Computed properties of CaMgAg4Se8 (I-4)

This crystal was built from CaAg2O4 (I41/a) by replacing O by Se, then replacing 50% of the Ca by Mg in an ordered pattern.

How was it computed?
The geometry is from r2SCAN (our DFT code, 500 eV cutoff) under symmetry constraints. Values from the hybrid HSE06 (our DFT code) and PBEsol (our DFT code) follow a separate relaxation.

Computing times, on virtual CPUs of a shared AMD EPYC server
Method | k-points | One run
r2SCAN (our DFT code) | 5×5×5 | 2.5 min on 1 CPU
PBEsol (our DFT code) | 5×5×5 | 1.7 min on 1 CPU
TM (VASP) | 5×5×5 | not given
r2SCAN+SOC (our DFT code) | 5×5×5 | 2.1 min on 4 CPUs
HSE06 (our DFT code) | 5×5×5 | 3.2 min on 12 CPUs
HSE06 (VASP) | 6×6×6 | not given
One run is the wall time to compute the 14-atom cell from scratch, at fixed geometry with those k-points, plus any analysis of its bands, orbitals and charges, which differs between methods. HSE06 (VASP) takes its exact exchange from every second k-point along each axis.

A machine-learned potential finds that this structure, once disturbed, distorts and gains at least 16 meV per atom. HSE06 tends to make a metal's bands too wide and its moments too large, so a GGA is often nearer to measurement. The density of states is a broadened average over interpolated bands, and can be 20% or more from the value at the Fermi level itself. A review of the runs doubts the density of states, as the average over energy may be far from the value at the Fermi level itself, and can even change the other way.

Where are the atoms?
{"space_group": "I-4 (No. 82)", "abc_angstrom": [7.266, 7.266, 12.434], "angles": [90, 90, 90], "sites": [["Se", "8g", 0.6918, 0.1445, 0.0544], ["Se", "8g", 0.3095, 0.3257, 0.1984], ["Mg", "2d", 0.5, 0, 0.25], ["Ca", "2b", 0, 0, 0.5], ["Ag", "8g", 0.0029, 0.7569, 0.1266]]}

What does the calculation predict?
Formation energy (eV/atom): r2SCAN gives −0.458, HSE06 gives −0.378, PBEsol gives −0.382
Volume per atom (Å³): r2SCAN gives 23.44, HSE06 gives 23.66, PBEsol gives 22.63
Bulk modulus (GPa): HSE06 gives 45, PBEsol gives 47
Density of states within 0.4 eV of E_F (states/eV per atom): r2SCAN gives 0.29, HSE06 gives 0.19, PBEsol gives 0.30
Shear modulus (GPa): HSE06 gives 12, PBEsol gives 11

It has no band gap in r2SCAN, and the states at the Fermi level are mainly Se p. It has none in HSE06 either.

What is known of its stability?
At 0 K, r2SCAN finds no imaginary vibration at the zone centre, though the machine-learned potential PET-OMAD-S finds a vibration that is very soft or unstable.